Relaxed structures: Pt3Sn4

Films of Pt3Sn4 were cut with (001) or (110) faces. Each has the bulk's composition, and bare surfaces. The in-plane lattice was held at the bulk's, and all atoms relaxed.

Pt3Sn4 (C2/m), relaxed in PBEsol:
{"group": "C2/m", "cell": {"a": 12.607, "b": 4.214, "c": 5.6, "beta": 105.11}, "sites": [["Pt", "2a", 0, 0, 0], ["Pt", "4i", 0.2253, 0, 0.32], ["Sn", "4i", 0.0695, 0.5, 0.3226], ["Sn", "4i", 0.1719, 0, 0.8141]]}

The (001) surface of Pt3Sn4 (C2/m), 10.8 Å film, relaxed in r2SCAN:
14
Lattice="6.6932 0.0123 0 -1.3358 3.9998 0 0 0 21.8914" pbc="T T F"
Sn 1.255 2.642 6.55
Pt 3.614 1.207 6.663
Sn 4.464 3.714 7.061
Pt 1.357 0.453 8.278
Sn 3.707 1.238 9.28
Pt 4.45 3.709 9.892
Sn 0.319 2.33 10.006
Sn 2.562 3.079 11.885
Pt 5.125 1.711 11.999
Sn 0.51 0.17 12.611
Pt 2.86 0.955 13.613
Sn 5.11 1.707 14.83
Pt 0.603 0.201 15.228
Sn 1.626 2.766 15.341

The (001) surface of Pt3Sn4 (C2/m), 10.8 Å film, relaxed in PBEsol:
14
Lattice="6.646 -0.0018 0 -1.3348 3.9969 0 0 0 21.8914" pbc="T T F"
Sn 1.229 2.632 6.582
Pt 3.573 1.193 6.701
Sn 4.414 3.695 7.092
Pt 1.351 0.451 8.295
Sn 3.682 1.23 9.325
Pt 4.44 3.704 9.915
Sn 0.322 2.329 10
Sn 2.528 3.066 11.891
Pt 5.056 1.689 11.976
Sn 0.503 0.168 12.567
Pt 2.834 0.946 13.597
Sn 5.082 1.697 14.799
Pt 0.612 0.204 15.191
Sn 1.621 2.763 15.309

The (110) surface of Pt3Sn4 (C2/m), 8.0 Å film, relaxed in r2SCAN:
14
Lattice="5.6524 0.0127 0 -1.6593 6.4842 0 0 0 20.4093" pbc="T T F"
Sn 2.434 6.174 6.644
Sn 4.02 3.45 7.301
Pt 1.002 4.005 7.498
Pt -0.167 1.447 8.241
Sn -0.11 5.991 8.824
Pt 2.989 5.207 9.217
Sn 1.604 2.886 9.903
Sn 4.058 1.292 10.506
Pt 1.014 5.455 11.192
Sn 4.112 4.671 11.585
Pt 0.176 2.718 12.168
Pt 4.66 0.173 12.911
Sn 1.641 0.728 13.109
Sn 1.568 4.488 13.765

The (110) surface of Pt3Sn4 (C2/m), 8.0 Å film, relaxed in PBEsol:
14
Lattice="5.6 0.0071 0 -1.6503 6.4378 0 0 0 20.4093" pbc="T T F"
Sn 2.281 6.228 6.695
Sn 3.933 3.413 7.341
Pt 1.021 3.918 7.49
Pt -0.141 1.443 8.231
Sn -0.09 5.933 8.817
Pt 2.947 5.199 9.214
Sn 1.584 2.855 9.922
Sn 4.021 1.286 10.487
Pt 1.008 5.38 11.196
Sn 4.045 4.646 11.592
Pt 0.146 2.691 12.178
Pt 4.584 0.223 12.92
Sn 1.672 0.728 13.068
Sn 1.674 4.351 13.714
